Relaxed structures: Hf3Br2Cl4

Biaxial strain was applied to Hf3Br2Cl4 in the (0001) plane. Positive strain is tensile. The atoms and the rest of the lattice relaxed, so that the only stress is the imposed one.

Hf3Br2Cl4 (P3m1), relaxed in rev-vdW-DF2 (VASP):
{"group": "P3m1", "cell": {"a": 3.362, "c": 20.355}, "sites": [["Br", "1b", "1/3", "2/3", 0.0891], ["Br", "1b", "1/3", "2/3", 0.9033], ["Cl", "1a", 0, 0, 0.5815], ["Cl", "1a", 0, 0, 0.7492], ["Cl", "1b", "1/3", "2/3", 0.265], ["Cl", "1b", "1/3", "2/3", 0.4327], ["Hf", "1a", 0, 0, 0.3489], ["Hf", "1a", 0, 0, 0.9962], ["Hf", "1b", "1/3", "2/3", 0.6653]]}

Hf3Br2Cl4 (P3m1), relaxed in r2SCAN+D3(BJ) (VASP):
{"group": "P3m1", "cell": {"a": 3.364, "c": 20.354}, "sites": [["Br", "1b", "1/3", "2/3", 0.0882], ["Br", "1b", "1/3", "2/3", 0.9043], ["Cl", "1a", 0, 0, 0.5823], ["Cl", "1a", 0, 0, 0.7486], ["Cl", "1b", "1/3", "2/3", 0.2656], ["Cl", "1b", "1/3", "2/3", 0.4319], ["Hf", "1a", 0, 0, 0.3488], ["Hf", "1a", 0, 0, 0.9962], ["Hf", "1b", "1/3", "2/3", 0.6654]]}

Hf3Br2Cl4 (P3m1), -0.75% biaxial strain in the (0001) plane, relaxed in HSE06+D3 (VASP):
{"group": "P3m1", "cell": {"a": 3.33, "c": 20.755}, "sites": [["Br", "1b", "1/3", "2/3", 0.0882], ["Br", "1b", "1/3", "2/3", 0.9079], ["Cl", "1a", 0, 0, 0.5839], ["Cl", "1a", 0, 0, 0.7473], ["Cl", "1b", "1/3", "2/3", 0.2651], ["Cl", "1b", "1/3", "2/3", 0.4285], ["Hf", "1a", 0, 0, 0.3468], ["Hf", "1a", 0, 0, 0.998], ["Hf", "1b", "1/3", "2/3", 0.6656]]}

Hf3Br2Cl4 (P3m1), -0.75% biaxial strain in the (0001) plane, relaxed in rev-vdW-DF2 (VASP):
{"group": "P3m1", "cell": {"a": 3.337, "c": 20.432}, "sites": [["Br", "1b", "1/3", "2/3", 0.0894], ["Br", "1b", "1/3", "2/3", 0.9032], ["Cl", "1a", 0, 0, 0.5813], ["Cl", "1a", 0, 0, 0.7495], ["Cl", "1b", "1/3", "2/3", 0.2646], ["Cl", "1b", "1/3", "2/3", 0.4328], ["Hf", "1a", 0, 0, 0.3487], ["Hf", "1a", 0, 0, 0.9963], ["Hf", "1b", "1/3", "2/3", 0.6654]]}

Hf3Br2Cl4 (P3m1), -0.75% biaxial strain in the (0001) plane, relaxed in r2SCAN+D3(BJ) (VASP):
{"group": "P3m1", "cell": {"a": 3.339, "c": 20.42}, "sites": [["Br", "1b", "1/3", "2/3", 0.0886], ["Br", "1b", "1/3", "2/3", 0.9042], ["Cl", "1a", 0, 0, 0.5821], ["Cl", "1a", 0, 0, 0.7489], ["Cl", "1b", "1/3", "2/3", 0.2652], ["Cl", "1b", "1/3", "2/3", 0.432], ["Hf", "1a", 0, 0, 0.3486], ["Hf", "1a", 0, 0, 0.9964], ["Hf", "1b", "1/3", "2/3", 0.6655]]}

Hf3Br2Cl4 (P3m1), -1.5% biaxial strain in the (0001) plane, relaxed in HSE06+D3 (VASP):
{"group": "P3m1", "cell": {"a": 3.305, "c": 20.821}, "sites": [["Br", "1b", "1/3", "2/3", 0.0885], ["Br", "1b", "1/3", "2/3", 0.9078], ["Cl", "1a", 0, 0, 0.5837], ["Cl", "1a", 0, 0, 0.7475], ["Cl", "1b", "1/3", "2/3", 0.2647], ["Cl", "1b", "1/3", "2/3", 0.4286], ["Hf", "1a", 0, 0, 0.3467], ["Hf", "1a", 0, 0, 0.9981], ["Hf", "1b", "1/3", "2/3", 0.6656]]}

Hf3Br2Cl4 (P3m1), -1.5% biaxial strain in the (0001) plane, relaxed in rev-vdW-DF2 (VASP):
{"group": "P3m1", "cell": {"a": 3.312, "c": 20.506}, "sites": [["Br", "1b", "1/3", "2/3", 0.0898], ["Br", "1b", "1/3", "2/3", 0.9032], ["Cl", "1a", 0, 0, 0.5811], ["Cl", "1a", 0, 0, 0.7498], ["Cl", "1b", "1/3", "2/3", 0.2642], ["Cl", "1b", "1/3", "2/3", 0.4328], ["Hf", "1a", 0, 0, 0.3485], ["Hf", "1a", 0, 0, 0.9965], ["Hf", "1b", "1/3", "2/3", 0.6654]]}

Hf3Br2Cl4 (P3m1), -1.5% biaxial strain in the (0001) plane, relaxed in r2SCAN+D3(BJ) (VASP):
{"group": "P3m1", "cell": {"a": 3.313, "c": 20.486}, "sites": [["Br", "1b", "1/3", "2/3", 0.0889], ["Br", "1b", "1/3", "2/3", 0.9042], ["Cl", "1a", 0, 0, 0.5818], ["Cl", "1a", 0, 0, 0.7491], ["Cl", "1b", "1/3", "2/3", 0.2648], ["Cl", "1b", "1/3", "2/3", 0.4321], ["Hf", "1a", 0, 0, 0.3484], ["Hf", "1a", 0, 0, 0.9965], ["Hf", "1b", "1/3", "2/3", 0.6654]]}

Hf3Br2Cl4 (P3m1), -2.25% biaxial strain in the (0001) plane, relaxed in HSE06+D3 (VASP):
{"group": "P3m1", "cell": {"a": 3.28, "c": 20.885}, "sites": [["Br", "1b", "1/3", "2/3", 0.0888], ["Br", "1b", "1/3", "2/3", 0.9077], ["Cl", "1a", 0, 0, 0.5835], ["Cl", "1a", 0, 0, 0.7478], ["Cl", "1b", "1/3", "2/3", 0.2644], ["Cl", "1b", "1/3", "2/3", 0.4287], ["Hf", "1a", 0, 0, 0.3466], ["Hf", "1a", 0, 0, 0.9982], ["Hf", "1b", "1/3", "2/3", 0.6656]]}

Hf3Br2Cl4 (P3m1), -2.25% biaxial strain in the (0001) plane, relaxed in rev-vdW-DF2 (VASP):
{"group": "P3m1", "cell": {"a": 3.286, "c": 20.579}, "sites": [["Br", "1b", "1/3", "2/3", 0.0901], ["Br", "1b", "1/3", "2/3", 0.9032], ["Cl", "1a", 0, 0, 0.5809], ["Cl", "1a", 0, 0, 0.75], ["Cl", "1b", "1/3", "2/3", 0.2638], ["Cl", "1b", "1/3", "2/3", 0.4329], ["Hf", "1a", 0, 0, 0.3483], ["Hf", "1a", 0, 0, 0.9966], ["Hf", "1b", "1/3", "2/3", 0.6655]]}

Hf3Br2Cl4 (P3m1), -2.25% biaxial strain in the (0001) plane, relaxed in r2SCAN+D3(BJ) (VASP):
{"group": "P3m1", "cell": {"a": 3.288, "c": 20.552}, "sites": [["Br", "1b", "1/3", "2/3", 0.0893], ["Br", "1b", "1/3", "2/3", 0.9041], ["Cl", "1a", 0, 0, 0.5816], ["Cl", "1a", 0, 0, 0.7494], ["Cl", "1b", "1/3", "2/3", 0.2644], ["Cl", "1b", "1/3", "2/3", 0.4322], ["Hf", "1a", 0, 0, 0.3483], ["Hf", "1a", 0, 0, 0.9966], ["Hf", "1b", "1/3", "2/3", 0.6655]]}

Hf3Br2Cl4 (P3m1), -2.25% biaxial strain in the (0001) plane, other dimensions held, relaxed in HSE06+D3 (VASP):
{"group": "P3m1", "cell": {"a": 3.28, "c": 20.691}, "sites": [["Br", "1b", "1/3", "2/3", 0.0894], ["Br", "1b", "1/3", "2/3", 0.9068], ["Cl", "1a", 0, 0, 0.5828], ["Cl", "1a", 0, 0, 0.7484], ["Cl", "1b", "1/3", "2/3", 0.2639], ["Cl", "1b", "1/3", "2/3", 0.4296], ["Hf", "1a", 0, 0, 0.3467], ["Hf", "1a", 0, 0, 0.9981], ["Hf", "1b", "1/3", "2/3", 0.6656]]}

Hf3Br2Cl4 (P3m1), -2.25% biaxial strain in the (0001) plane, other dimensions held, relaxed in rev-vdW-DF2 (VASP):
{"group": "P3m1", "cell": {"a": 3.286, "c": 20.356}, "sites": [["Br", "1b", "1/3", "2/3", 0.0911], ["Br", "1b", "1/3", "2/3", 0.9024], ["Cl", "1a", 0, 0, 0.58], ["Cl", "1a", 0, 0, 0.7507], ["Cl", "1b", "1/3", "2/3", 0.263], ["Cl", "1b", "1/3", "2/3", 0.4337], ["Hf", "1a", 0, 0, 0.3484], ["Hf", "1a", 0, 0, 0.9967], ["Hf", "1b", "1/3", "2/3", 0.6653]]}

Hf3Br2Cl4 (P3m1), -2.25% biaxial strain in the (0001) plane, other dimensions held, relaxed in r2SCAN+D3(BJ) (VASP):
{"group": "P3m1", "cell": {"a": 3.288, "c": 20.355}, "sites": [["Br", "1b", "1/3", "2/3", 0.0901], ["Br", "1b", "1/3", "2/3", 0.9034], ["Cl", "1a", 0, 0, 0.5809], ["Cl", "1a", 0, 0, 0.75], ["Cl", "1b", "1/3", "2/3", 0.2637], ["Cl", "1b", "1/3", "2/3", 0.4329], ["Hf", "1a", 0, 0, 0.3483], ["Hf", "1a", 0, 0, 0.9967], ["Hf", "1b", "1/3", "2/3", 0.6654]]}
